Relaxed structures: InVO4

In InVO4, a fraction x of the In atoms was replaced by Ga. Every composition used one cell of 24 atoms with 4 of these sites, and the atoms and the lattice relaxed.

InVO4 (P2/c), relaxed in HSE06 (VASP):
{"group": "P2/c", "cell": {"a": 4.73, "b": 5.632, "c": 4.93, "beta": 92.14}, "sites": [["In", "2f", 0.5, 0.2019, 0.75], ["O", "4g", 0.209, 0.4027, 0.9559], ["O", "4g", 0.2474, 0.1258, 0.388], ["V", "2e", 0, 0.3194, 0.25]]}

In3GaV4O16 (C2), relaxed in PBEsol (VASP):
{"group": "C2", "cell": {"a": 9.308, "b": 11.224, "c": 6.656, "beta": 132.65}, "sites": [["Ga", "2b", 0, 0.2753, 0.5], ["In", "2b", 0, 0.7787, 0.5], ["In", "4c", 0.2402, 0.4715, 0.9811], ["O", "4c", 0.0006, 0.5817, 0.7992], ["O", "4c", 0.0052, 0.0725, 0.8042], ["O", "4c", 0.0467, 0.307, 0.8377], ["O", "4c", 0.0578, 0.8155, 0.8649], ["O", "4c", 0.1852, 0.4335, 0.6209], ["O", "4c", 0.1982, 0.9381, 0.6491], ["O", "4c", 0.2322, 0.1818, 0.6867], ["O", "4c", 0.2452, 0.6707, 0.7079], ["V", "2a", 0, 0.2139, 0], ["V", "2a", 0, 0.7153, 0], ["V", "4c", 0.2451, 0.0362, 0.4976]]}

In3GaV4O16 (C2), relaxed in r2SCAN (VASP):
{"group": "C2", "cell": {"a": 9.319, "b": 11.228, "c": 6.664, "beta": 132.56}, "sites": [["Ga", "2a", 0, 0.5262, 0], ["In", "2a", 0, 0.0287, 0], ["In", "4c", 0.2404, 0.7214, 0.4817], ["O", "4c", 0.0005, 0.8312, 0.2987], ["O", "4c", 0.0049, 0.3218, 0.3032], ["O", "4c", 0.0463, 0.557, 0.3373], ["O", "4c", 0.057, 0.0653, 0.3637], ["O", "4c", 0.1858, 0.6838, 0.1223], ["O", "4c", 0.1987, 0.188, 0.1496], ["O", "4c", 0.2318, 0.4322, 0.1872], ["O", "4c", 0.2454, 0.9212, 0.2091], ["V", "2b", 0, 0.4637, 0.5], ["V", "2b", 0, 0.9652, 0.5], ["V", "4c", 0.245, 0.2862, 0.9977]]}

InGaV2O8 (P2), relaxed in HSE06 (VASP):
{"group": "P2", "cell": {"a": 4.584, "b": 5.583, "c": 4.834, "beta": 91.21}, "sites": [["Ga", "1a", 0, 0.8023, 0], ["In", "1b", 0, 0.1889, 0.5], ["O", "2e", 0.2461, 0.8681, 0.3392], ["O", "2e", 0.2472, 0.1205, 0.8676], ["O", "2e", 0.271, 0.6123, 0.8061], ["O", "2e", 0.3013, 0.4026, 0.305], ["V", "1c", 0.5, 0.3197, 0], ["V", "1d", 0.5, 0.6823, 0.5]]}

InGaV2O8 (P2), relaxed in PBEsol (VASP):
{"group": "P2", "cell": {"a": 4.585, "b": 5.576, "c": 4.85, "beta": 91.18}, "sites": [["Ga", "1a", 0, 0.8082, 0], ["In", "1b", 0, 0.1861, 0.5], ["O", "2e", 0.2436, 0.8692, 0.3386], ["O", "2e", 0.2453, 0.1178, 0.8689], ["O", "2e", 0.2712, 0.6107, 0.809], ["O", "2e", 0.3004, 0.4035, 0.3074], ["V", "1c", 0.5, 0.3228, 0], ["V", "1d", 0.5, 0.6803, 0.5]]}

InGaV2O8 (P2), relaxed in r2SCAN (VASP):
{"group": "P2", "cell": {"a": 4.591, "b": 5.577, "c": 4.861, "beta": 91.24}, "sites": [["Ga", "1a", 0, 0.8098, 0], ["In", "1b", 0, 0.186, 0.5], ["O", "2e", 0.2442, 0.8691, 0.3381], ["O", "2e", 0.2453, 0.118, 0.868], ["O", "2e", 0.27, 0.6115, 0.8083], ["O", "2e", 0.3005, 0.4023, 0.3068], ["V", "1c", 0.5, 0.3226, 0], ["V", "1d", 0.5, 0.68, 0.5]]}

InGa3V4O16 (C2), relaxed in PBEsol (VASP):
{"group": "C2", "cell": {"a": 9.011, "b": 11.049, "c": 6.539, "beta": 132.62}, "sites": [["Ga", "2a", 0, 0.5337, 0], ["Ga", "4c", 0.2426, 0.7171, 0.485], ["In", "2a", 0, 0.0348, 0], ["O", "4c", 0.0176, 0.8236, 0.3106], ["O", "4c", 0.0203, 0.3161, 0.3146], ["O", "4c", 0.0518, 0.5616, 0.3435], ["O", "4c", 0.0639, 0.0684, 0.3713], ["O", "4c", 0.193, 0.6854, 0.1462], ["O", "4c", 0.2076, 0.1914, 0.1717], ["O", "4c", 0.2322, 0.4317, 0.1791], ["O", "4c", 0.2443, 0.9212, 0.1971], ["V", "2b", 0, 0.4637, 0.5], ["V", "2b", 0, 0.963, 0.5], ["V", "4c", 0.245, 0.2857, 0.9963]]}

InGa3V4O16 (C2), relaxed in r2SCAN (VASP):
{"group": "C2", "cell": {"a": 9.018, "b": 11.052, "c": 6.546, "beta": 132.56}, "sites": [["Ga", "2b", 0, 0.285, 0.5], ["Ga", "4c", 0.2428, 0.4662, 0.9855], ["In", "2b", 0, 0.7847, 0.5], ["O", "4c", 0.0178, 0.5731, 0.8103], ["O", "4c", 0.0205, 0.0656, 0.8141], ["O", "4c", 0.0518, 0.3118, 0.8433], ["O", "4c", 0.0631, 0.8181, 0.8701], ["O", "4c", 0.1936, 0.4357, 0.6471], ["O", "4c", 0.2078, 0.9413, 0.6717], ["O", "4c", 0.2319, 0.1822, 0.6792], ["O", "4c", 0.2448, 0.6719, 0.6977], ["V", "2a", 0, 0.2138, 0], ["V", "2a", 0, 0.713, 0], ["V", "4c", 0.2448, 0.0359, 0.4964]]}

GaVO4 (P2/c), relaxed in HSE06 (VASP):
{"group": "P2/c", "cell": {"a": 4.442, "b": 5.472, "c": 4.742, "beta": 90.55}, "sites": [["Ga", "2e", 0, 0.1816, 0.75], ["O", "4g", 0.2403, 0.1234, 0.0951], ["O", "4g", 0.2793, 0.3888, 0.5648], ["V", "2f", 0.5, 0.3192, 0.25]]}
